Relaxed structures: Cd2Si2PAs3

In Cd2Si2PAs3, one P atom in 4 was replaced by S, Ge or Se. All runs used one cell of 32 atoms, in which the atoms and the lattice relaxed.

Cd2Si2PAs3 (C2), relaxed in r2SCAN+rVV10:
{"group": "C2", "cell": {"a": 12.182, "b": 5.866, "c": 5.826, "beta": 118.0}, "sites": [["As", "2a", 0, 0.2999, 0], ["As", "4c", 0.2495, 0.7613, 0.2882], ["Cd", "4c", 0.121, 0.0004, 0.8621], ["P", "2b", 0, 0.7117, 0.5], ["Si", "4c", 0.123, 0.513, 0.3779]]}

Cd2Si2PAs3 (C2), relaxed in CAM-B3LYP:
{"group": "C2", "cell": {"a": 12.324, "b": 5.861, "c": 5.827, "beta": 117.63}, "sites": [["As", "2a", 0, 0.2997, 0], ["As", "4c", 0.2493, 0.7611, 0.2887], ["Cd", "4c", 0.1219, 0.001, 0.8635], ["P", "2b", 0, 0.7117, 0.5], ["Si", "4c", 0.1229, 0.5126, 0.3776]]}

S substituting for P in Cd2Si2PAs3 (C2), 1 in 4, relaxed in r2SCAN:
32
Lattice="-2.8004 5.853 5.1724 -2.8004 -5.853 5.1724 12.4079 0 -0.067" pbc="T T T"
Cd 10.61 -0.034 0.614
As 8.639 1.55 1.362
As 2.243 -1.365 1.544
Si 6.818 0.123 1.81
P -1.4 -1.704 2.586
S 4.804 1.081 2.553
Si 9.146 -2.853 3.129
Si 9.18 2.998 3.137
Si 2.789 0.123 3.295
As 7.364 -1.365 3.562
As 0.969 1.55 3.744
Cd 5.328 -2.851 4.373
Cd 5.299 2.944 4.407
Cd -1.003 -0.034 4.491
As 9.58 1.76 5.121
As 3.416 4.664 5.114
As -2.772 -4.093 5.157
As 3.391 -1.189 5.164
Cd 7.699 0.008 5.8
Cd 1.508 -2.909 5.871
Cd 1.479 3.002 5.904
As 5.669 1.504 6.591
As -0.524 -1.444 6.677
Si -2.373 -2.855 7.141
Si 3.851 0.078 7.096
Si -2.339 3 7.149
P 2.003 1.243 7.725
P -4.201 -1.657 7.759
Si 0.156 0.078 8.355
As 4.531 -1.444 8.774
As -1.662 1.504 8.86
Cd -3.692 0.008 9.65

S substituting for P in Cd2Si2PAs3 (C2), 1 in 4, relaxed in PBEsol:
32
Lattice="-2.7295 5.8688 5.1547 -2.7295 -5.8688 5.1547 12.2187 0 0.0009" pbc="T T T"
Cd 10.372 -0.028 0.71
As 2.254 -1.383 1.489
As 8.409 1.546 1.453
Si 6.641 0.061 1.898
P -1.365 -1.678 2.577
S 4.745 1.194 2.578
Si 9.02 -2.858 3.182
Si 9.038 3.003 3.214
Si 2.848 0.061 3.257
As 7.235 -1.383 3.666
As 1.08 1.546 3.702
Cd 5.275 -2.94 4.417
Cd -0.883 -0.028 4.445
Cd 5.237 3.007 4.478
As 9.47 -4.126 5.141
As 3.329 4.675 5.144
As 3.431 -1.194 5.166
As -2.71 1.743 5.169
Cd 1.523 -2.861 5.832
Cd 7.654 -0.001 5.866
Cd 1.484 2.929 5.893
As -0.475 -1.407 6.641
As 5.653 1.529 6.595
Si -2.278 -2.866 7.096
Si 3.854 0.086 7.106
Si -2.26 3.01 7.129
P -4.094 -1.668 7.732
P 2.015 1.253 7.732
Si 0.176 0.086 8.358
As 4.505 -1.407 8.824
As -1.622 1.529 8.87
Cd -3.623 -0.001 9.599

S substituting for P in Cd2Si2PAs3 (C2), 1 in 4, relaxed in r2SCAN+rVV10:
32
Lattice="-2.7944 5.8284 5.1561 -2.7944 -5.8284 5.1561 12.3557 0 -0.0808" pbc="T T T"
Cd 10.574 -0.038 0.598
As 8.614 1.545 1.338
As 2.231 -1.352 1.539
Si 6.796 0.127 1.783
S 4.781 1.065 2.538
P -1.397 -1.695 2.578
Si 9.102 -2.839 3.103
Si 9.139 2.986 3.114
Si 2.765 0.127 3.292
As 7.33 -1.352 3.537
As 0.947 1.545 3.737
Cd 5.302 -2.83 4.347
Cd 5.264 2.921 4.37
Cd -1.013 -0.038 4.477
As -2.765 -4.076 5.137
As 3.368 -1.191 5.145
As 9.532 1.752 5.094
As 3.399 4.637 5.087
Cd 7.656 0.011 5.77
Cd 1.503 -2.907 5.862
Cd 1.464 2.998 5.884
As -0.525 -1.443 6.649
As 5.634 1.499 6.554
Si -2.372 -2.842 7.117
Si 3.827 0.077 7.067
Si -2.335 2.989 7.129
P -4.192 -1.644 7.734
P 1.986 1.241 7.694
Si 0.145 0.077 8.32
As 4.498 -1.443 8.739
As -1.661 1.499 8.833
Cd -3.683 0.011 9.618

Ge substituting for P in Cd2Si2PAs3 (C2), 1 in 4, spin-polarized, relaxed in r2SCAN:
32
Lattice="-2.7742 5.9199 5.1421 -2.7742 -5.9199 5.1421 12.3517 0 -0.0359" pbc="T T T"
Cd 10.548 0.015 0.682
As 8.522 1.522 1.436
As 2.242 -1.465 1.49
Si 6.728 0.054 1.919
P -1.387 -1.729 2.571
Ge 4.789 1.258 2.553
Si 9.13 -2.912 3.146
Si 2.849 0.054 3.187
Si 9.118 3.027 3.156
As 7.335 -1.465 3.617
As 1.055 1.522 3.671
Cd 5.287 -2.949 4.409
Cd -0.97 0.015 4.424
Cd 5.311 3.093 4.376
As -2.717 -4.157 5.131
As 3.407 -1.19 5.123
As 9.52 1.763 5.118
As 3.396 4.73 5.126
Cd 7.667 -0.03 5.811
Cd 1.516 2.971 5.839
Cd 1.492 -2.827 5.872
As 5.672 1.547 6.536
As -0.556 -1.376 6.637
Si 3.87 0.096 7.044
Si -2.314 -2.893 7.092
Si -2.327 3.008 7.102
P -4.161 -1.727 7.713
P 2.015 1.244 7.695
Si 0.16 0.096 8.346
As 4.585 -1.376 8.753
As -1.643 1.547 8.854
Cd -3.638 -0.03 9.579

Ge substituting for P in Cd2Si2PAs3 (C2), 1 in 4, spin-polarized, relaxed in PBEsol:
32
Lattice="-2.7528 5.8726 5.0981 -2.7528 -5.8726 5.0981 12.3564 0 0.0183" pbc="T T T"
Cd 10.56 0.016 0.732
As 8.541 1.51 1.441
As 2.257 -1.454 1.475
Si 6.733 0.068 1.944
P -1.376 -1.701 2.549
Ge 4.802 1.283 2.558
Si 9.149 -2.892 3.165
Si 2.871 0.068 3.172
Si 9.132 3.004 3.174
As 7.347 -1.454 3.641
As 1.063 1.51 3.675
Cd 5.309 -2.926 4.394
Cd -0.957 0.016 4.384
Cd 5.336 3.07 4.372
As -2.686 -4.148 5.087
As 3.432 -1.203 5.098
As 9.536 1.725 5.128
As 3.418 4.669 5.116
Cd 1.515 -2.803 5.843
Cd 7.69 -0.037 5.816
Cd 1.542 2.946 5.821
As 5.714 1.536 6.499
As -0.521 -1.361 6.576
Si -2.282 -2.869 7.04
Si 3.904 0.096 7.012
Si -2.298 2.981 7.049
P -4.129 -1.7 7.647
P 2.049 1.246 7.656
Si 0.194 0.096 8.3
As 4.619 -1.361 8.737
As -1.616 1.536 8.814
Cd -3.592 -0.037 9.496

Ge substituting for P in Cd2Si2PAs3 (C2), 1 in 4, spin-polarized, relaxed in r2SCAN+rVV10:
32
Lattice="-2.7663 5.9018 5.123 -2.7663 -5.9018 5.123 12.301 0 -0.0441" pbc="T T T"
Cd 10.507 0.016 0.675
As 8.488 1.517 1.42
As 2.232 -1.461 1.479
Si 6.701 0.054 1.908
Ge 4.767 1.254 2.539
P -1.383 -1.723 2.562
Si 9.09 -2.905 3.125
Si 9.077 3.016 3.138
Si 2.834 0.054 3.171
As 7.302 -1.461 3.6
As 1.047 1.517 3.659
Cd 5.287 3.088 4.347
Cd 5.261 -2.938 4.386
Cd -0.972 0.016 4.404
As -2.708 -4.148 5.11
As 3.39 -1.19 5.098
As 9.476 1.753 5.092
As 3.379 4.712 5.104
Cd 7.632 -0.03 5.785
Cd 1.507 2.963 5.816
Cd 1.481 -2.814 5.854
As 5.644 1.544 6.497
As -0.56 -1.368 6.609
Si 3.85 0.097 7.011
Si -2.308 -2.886 7.064
Si -2.321 2.997 7.077
P -4.149 -1.723 7.685
P 2.001 1.241 7.662
Si 0.152 0.097 8.314
As 4.562 -1.368 8.716
As -1.642 1.544 8.828
Cd -3.63 -0.03 9.54

Ge substituting for P in Cd2Si2PAs3 (C2), 1 in 4, spin-polarized, relaxed in CAM-B3LYP:
32
Lattice="-2.7643 5.9049 5.1314 -2.7643 -5.9049 5.1314 12.4262 0 0.028" pbc="T T T"
Cd 10.601 0.016 0.726
As 2.265 -1.464 1.5
As 8.576 1.514 1.487
Si 6.779 0.043 1.955
P -1.382 -1.721 2.566
Ge 4.831 1.255 2.58
Si 9.2 -2.905 3.197
Si 2.883 0.043 3.205
Si 9.189 3.018 3.208
As 7.397 -1.464 3.659
As 1.086 1.514 3.673
Cd -0.939 0.016 4.433
Cd 5.365 3.1 4.432
Cd 5.348 -2.945 4.452
As -2.72 -4.145 5.121
As 3.46 -1.183 5.145
As 3.438 4.722 5.146
As 9.617 1.76 5.17
Cd 7.753 -0.021 5.843
Cd 1.55 2.96 5.839
Cd 1.532 -2.805 5.859
As -0.519 -1.378 6.639
As 5.744 1.538 6.575
Si -2.292 -2.887 7.082
Si 3.931 0.094 7.071
Si -2.303 3 7.094
P -4.146 -1.716 7.697
P 2.067 1.247 7.711
Si 0.203 0.094 8.351
As 4.652 -1.378 8.783
As -1.611 1.538 8.848
Cd -3.619 -0.021 9.579

Se substituting for P in Cd2Si2PAs3 (C2), 1 in 4, relaxed in r2SCAN:
32
Lattice="-2.8198 5.8588 5.1787 -2.8198 -5.8588 5.1787 12.4853 0 -0.0728" pbc="T T T"
Cd 10.724 -0.036 0.612
As 8.744 1.555 1.329
As 2.226 -1.386 1.554
Si 6.954 0.1 1.783
P -1.41 -1.722 2.589
Se 4.833 1.109 2.553
Si 9.219 -2.878 3.139
Si 9.239 3.001 3.126
Si 2.711 0.1 3.323
As 7.439 -1.386 3.552
As 0.921 1.555 3.777
Cd 5.359 -2.835 4.361
Cd -1.059 -0.036 4.494
Cd 5.369 3 4.451
As 9.598 1.754 5.11
As 3.444 4.664 5.109
As -2.753 -4.105 5.175
As 3.401 -1.195 5.175
Cd 1.477 -2.859 5.833
Cd 7.724 -0.008 5.797
Cd 1.487 3.024 5.924
As 5.706 1.501 6.601
As -0.556 -1.43 6.686
Si 3.871 0.086 7.103
Si -2.374 2.98 7.145
Si -2.393 -2.858 7.159
P 2.013 1.245 7.732
P -4.23 -1.663 7.768
Si 0.155 0.086 8.36
As 4.582 -1.43 8.777
As -1.68 1.501 8.862
Cd -3.698 -0.008 9.666

Se substituting for P in Cd2Si2PAs3 (C2), 1 in 4, relaxed in PBEsol:
32
Lattice="-2.7588 5.8656 5.1587 -2.7588 -5.8656 5.1587 12.3328 0 -0.0084" pbc="T T T"
Cd 10.531 -0.031 0.699
As 8.56 1.55 1.405
As 2.237 -1.396 1.508
Si 6.809 0.047 1.853
P -1.379 -1.697 2.579
Se 4.787 1.224 2.575
Si 9.12 -2.88 3.187
Si 9.126 3 3.193
Si 2.765 0.047 3.297
As 7.337 -1.396 3.642
As 1.014 1.55 3.745
Cd 5.325 -2.904 4.395
Cd -0.957 -0.031 4.451
Cd 5.332 3.051 4.526
As 3.373 4.661 5.133
As -2.729 -4.132 5.154
As 3.442 -1.205 5.176
As 9.545 1.733 5.155
Cd 1.484 -2.814 5.783
Cd 7.692 -0.017 5.857
Cd 1.49 2.961 5.914
As -0.512 -1.398 6.65
As 5.7 1.515 6.607
Si -2.311 -2.865 7.116
Si 3.876 0.09 7.11
Si -2.305 2.986 7.122
P -4.138 -1.67 7.738
P 2.028 1.255 7.734
Si 0.18 0.09 8.358
As 4.568 -1.398 8.818
As -1.643 1.515 8.861
Cd -3.636 -0.017 9.611

Se substituting for P in Cd2Si2PAs3 (C2), 1 in 4, relaxed in r2SCAN+rVV10:
32
Lattice="-2.8129 5.8335 5.1605 -2.8129 -5.8335 5.1605 12.4345 0 -0.0836" pbc="T T T"
Cd 10.691 -0.039 0.598
As 2.214 -1.375 1.548
Si 6.936 0.105 1.762
Se 4.811 1.09 2.538
P -1.406 -1.715 2.58
Si 9.177 -2.866 3.117
Si 9.199 2.989 3.103
Si 2.685 0.105 3.315
As 7.407 -1.375 3.529
As 0.901 1.552 3.772
Cd 5.331 -2.81 4.333
Cd 5.34 2.974 4.416
Cd -1.07 -0.039 4.479
As 9.549 1.745 5.083
As 3.431 4.64 5.084
As -2.74 -4.088 5.155
As 3.378 -1.193 5.153
Cd 1.468 -2.859 5.821
Cd 7.682 -0.007 5.768
Cd 1.478 3.023 5.905
As 5.907 -4.282 6.465
As 5.673 1.493 6.567
As -0.556 -1.428 6.658
Si -2.39 -2.845 7.134
Si 3.848 0.085 7.073
Si -2.369 2.968 7.121
P -4.219 -1.651 7.741
P 1.998 1.244 7.699
Si 0.148 0.085 8.325
As 4.552 -1.428 8.74
As -1.677 1.493 8.831
Cd -3.686 -0.007 9.63
